Relaxed structures: FeGe2

In FeGe2, one Fe atom in 8 was replaced by Sn or Pt. All runs used one cell of 24 atoms, in which the atoms and the lattice relaxed.

Sn substituting for Fe in FeGe2 (I4/mcm), 1 in 8, spin-polarized, relaxed in r2SCAN:
{"group": "I422", "cell": {"a": 8.574, "c": 10.092}, "sites": [["Fe", "2a", 0, 0, 0], ["Fe", "4c", 0, 0.5, 0], ["Fe", "4d", 0, 0.5, 0.25], ["Fe", "4e", 0, 0, 0.2457], ["Ge", "16k", 0.0958, 0.2501, 0.8745], ["Ge", "16k", 0.1018, 0.266, 0.3585], ["Sn", "2b", 0, 0, 0.5]]}

Sn substituting for Fe in FeGe2 (I4/mcm), 1 in 8, spin-polarized, relaxed in PBEsol:
{"group": "I422", "cell": {"a": 8.307, "c": 10.117}, "sites": [["Fe", "2a", 0, 0, 0], ["Fe", "4c", 0, 0.5, 0], ["Fe", "4d", 0, 0.5, 0.25], ["Fe", "4e", 0, 0, 0.2624], ["Ge", "16k", 0.0918, 0.2418, 0.874], ["Ge", "16k", 0.0992, 0.2683, 0.3604], ["Sn", "2b", 0, 0, 0.5]]}

Pt substituting for Fe in FeGe2 (I4/mcm), 1 in 8, spin-polarized, relaxed in r2SCAN:
{"group": "I422", "cell": {"a": 8.369, "c": 10.017}, "sites": [["Fe", "2a", 0, 0, 0], ["Fe", "4c", 0, 0.5, 0], ["Fe", "4d", 0, 0.5, 0.25], ["Fe", "4e", 0, 0, 0.237], ["Ge", "16k", 0.0954, 0.2522, 0.3639], ["Ge", "16k", 0.0971, 0.2516, 0.8743], ["Pt", "2b", 0, 0, 0.5]]}

Pt substituting for Fe in FeGe2 (I4/mcm), 1 in 8, spin-polarized, relaxed in PBEsol:
{"group": "I422", "cell": {"a": 8.251, "c": 9.937}, "sites": [["Fe", "2a", 0, 0, 0], ["Fe", "4c", 0, 0.5, 0], ["Fe", "4d", 0, 0.5, 0.25], ["Fe", "4e", 0, 0, 0.2384], ["Ge", "16k", 0.0937, 0.2542, 0.3656], ["Ge", "16k", 0.0953, 0.2513, 0.8769], ["Pt", "2b", 0, 0, 0.5]]}
